Monoclinic Fe3NiP4 from first principles

Fe3NiP4 was built from Fe3NiB4 (Cm; itself made from FeB by substitution) by replacing B by P.

The geometry is from PBE (VASP, 520 eV cutoff) under symmetry constraints. Values from the machine-learned potential MACE-MPA-0 follow a separate relaxation.

Computing times, on virtual CPUs of a shared server
Method | k-points | One run
PBE (VASP) | 9×9×9 | 2.8 min on 16 CPUs
r2SCAN+rVV10 (VASP) | 9×9×9 | 17 min on 16 CPUs
MACE-MPA-0 | n/a | under 1 s on 1 CPU
One run is the wall time to compute the 8-atom cell from scratch, at fixed geometry with those k-points, plus any analysis of its bands, orbitals and charges, which differs between methods.

An atom moved by 1.0 Å as the cell relaxed, so its bonds may not be those that it was built with. The cell's proportions changed by 46% as it relaxed. The density of states is a broadened average over interpolated bands, and can be 20% or more from the value at the Fermi level itself. The formation energy's elemental references include orthorhombic P. The spins were started parallel, and another order may lie lower.

data_Fe3NiP4
_symmetry_space_group_name_H-M 'Cm'
_symmetry_Int_Tables_number 8
_cell_length_a 6.165
_cell_length_b 6.309
_cell_length_c 4.649
_cell_angle_alpha 90
_cell_angle_beta 90.58
_cell_angle_gamma 90
loop_
_atom_site_label
_atom_site_fract_x
_atom_site_fract_y
_atom_site_fract_z
P1 0.2525 0.2659 0.3226
P2 0.4811 0 0.6817
P3 0.0131 0 0.668
Fe1 0.2499 0.2731 0.8237
Fe2 0.477 0 0.1891
Ni1 0.0239 0 0.1686

At 0 K, MACE-MPA-0 finds it unstable, with imaginary vibration at the zone centre (down to 104i cm⁻¹).

Formation energy (eV/atom): PBE gives −0.363, MACE-MPA-0 gives −0.319
Spin moment per atom (μB): PBE gives 0.18
Volume per atom (Å³): PBE gives 11.30, MACE-MPA-0 gives 11.04
Density of states at E_F (states/eV per atom): PBE gives 0.54

It has no band gap in PBE, and the states at the Fermi level are mainly Fe d.